Orthorhombic Ca2Zn4AlGa3 from first principles

Ca2Zn4AlGa3 was derived from CaZn2Al2 (I4/mmm) by replacing 75% of the Al by Sn in an ordered pattern, then replacing Sn by Ga.

Structure relaxed by PBEsol in a DFT program. Relaxed separately: the hybrid HSE06 and the machine-learned potential PET-OMat-S.

Computing times, on virtual CPUs of a shared Intel Xeon server
Method | k-points | One run
PBEsol | 6×5×6 | 3.2 min on 1 CPU
r2SCAN | 6×5×6 | 2.9 min on 1 CPU
HSEsol | 6×5×6 | 4 min on 8 CPUs
HSE06 | 6×5×6 | 3.4 min on 8 CPUs
PET-OMat-S | n/a | under 1 s on 1 CPU
One run is the wall time to compute the 10-atom cell from scratch, at fixed geometry with those k-points, plus any analysis of its bands, orbitals and charges, which differs between methods.

HSE06 tends to make a metal's bands too wide and its moments too large, so a GGA is often nearer to measurement. The density of states is a broadened average over interpolated bands, and can be 20% or more from the value at the Fermi level itself.

The crystal is orthorhombic (C222). Its primitive cell in extended XYZ format, in Å:
10
Lattice="4.0484 4.0484 0 4.0724 -4.0724 0 -2.0242 -2.0242 -5.596" pbc="T T T"
Ga 2.03 -0.006 -2.798
Ga 2.042 -4.066 -2.798
Ga 0.006 -2.03 -2.798
Al 4.066 -2.042 -2.798
Ca 0.002 -0.002 0
Ca 4.058 -0.01 0
Zn 2.028 2.02 -1.212
Zn 2.033 -2.032 -1.212
Zn 4.056 -0.009 -4.384
Zn 0.004 -0.003 -4.384

Property | Method and value
Formation energy (eV/atom) | PBEsol gives −0.334, HSE06 gives −0.310, PET-OMat-S gives −0.310
Volume per atom (Å³) | PBEsol gives 18.45, HSE06 gives 19.39, PET-OMat-S gives 19.53
Bulk modulus (GPa) | PBEsol gives 66, PET-OMat-S gives 54
Density of states at E_F (states/eV per atom) | PBEsol gives 0.33, HSE06 gives 0.28
Shear modulus (GPa) | PBEsol gives 38, PET-OMat-S gives 21
Debye temperature from elasticity (K) | PBEsol gives 337, PET-OMat-S gives 257
Highest phonon at Γ (cm⁻¹) | PBEsol gives 268, PET-OMat-S gives 250

It has no band gap in PBEsol. It has none in HSEsol or HSE06 either.

At 0 K, PBEsol finds no imaginary vibration at the zone centre.